Ru5Ir6Co (Immm)

The starting structure is a calculated one from the Alexandria database (agm006074137).

How was it computed?
Our DFT code relaxed the cell in r2SCAN, with our DFT code's soft PAW datasets, plane waves to 500 eV, Gaussian smearing of 0.1 eV. A copy was also relaxed with PBEsol (our DFT code) and the machine-learned potential PET-OMat-S.

Computing times, on virtual CPUs of a shared AMD EPYC server
Method | k-points | One run
r2SCAN (our DFT code) | 10×10×10 | 2.9 min on 8 CPUs
r2SCAN (VASP) | 10×10×10 | not given
PBEsol (our DFT code) | 10×10×10 | 1.7 min on 4 CPUs
r2SCAN+rVV10 (our DFT code) | 10×10×10 | 1.8 min on 4 CPUs
PET-OMat-S | n/a | under 1 s on 1 CPU
PBEsol+DMFT (w2dynamics) | 10×10×10 | not given
One run is the wall time to compute the 12-atom cell from scratch, at fixed geometry with those k-points, plus any analysis of its bands, orbitals and charges, which differs between methods. DMFT's k-points and times are for primitive cells, which can have fewer atoms, and one run covers its bands and all the iterations of its loop.

r2SCAN tends to overstate a metal's moments. The density of states is a broadened average over interpolated bands, and can be 20% or more from the value at the Fermi level itself. Bulk Ru5Ir6Co was computed with parallel spins. At its relaxed geometry under PBEsol, the lower of two antiparallel starts ends within 15 meV per magnetic atom, so the true order is left open. That test may not hold for r2SCAN, which finds much larger moments.

What does the calculation predict?
Formation energy (eV/atom): r2SCAN gives −0.007, PBEsol gives −0.010, PET-OMat-S gives −0.009
Spin moment per atom (μB): r2SCAN gives 0.19, PBEsol gives 0.04
Volume per atom (Å³): r2SCAN gives 13.69, PBEsol gives 13.45, PET-OMat-S gives 13.91
Bulk modulus (GPa): PBEsol gives 350, PET-OMat-S gives 299
Density of states within 0.4 eV of E_F (states/eV per atom): r2SCAN gives 0.92, PBEsol gives 1.00
Shear modulus (GPa): PBEsol gives 235, PET-OMat-S gives 203

It has no band gap in r2SCAN, and the states at the Fermi level are mainly Ru d and Ir d. Dynamical mean-field theory (PBEsol+DMFT in w2dynamics; U = 7.3 eV and J = 0.88 eV on Co d; U = 4.7 eV and J = 0.62 eV on Ru d) describes the paramagnet at 600 K. Such results depend on U and J. The paramagnet is a Fermi liquid. It has a mass enhancement of 1.2 and no large unscreened d moment.

What is known of its stability?
At 0 K, PBEsol finds no imaginary vibration at the zone centre.

Where are the atoms?
The crystal is orthorhombic, Immm (No. 71), with a = 3.792 Å, b = 7.606 Å, c = 11.391 Å. Its sites are Co 2a (0, 0, 0); Ru 2d (0, 1/2, 0), 4i (0, 0, 0.3302), 4j (1/2, 0, 0.1670); Ir 4h (1/2, 0.250, 0), 8l (0, 0.250, 0.1662).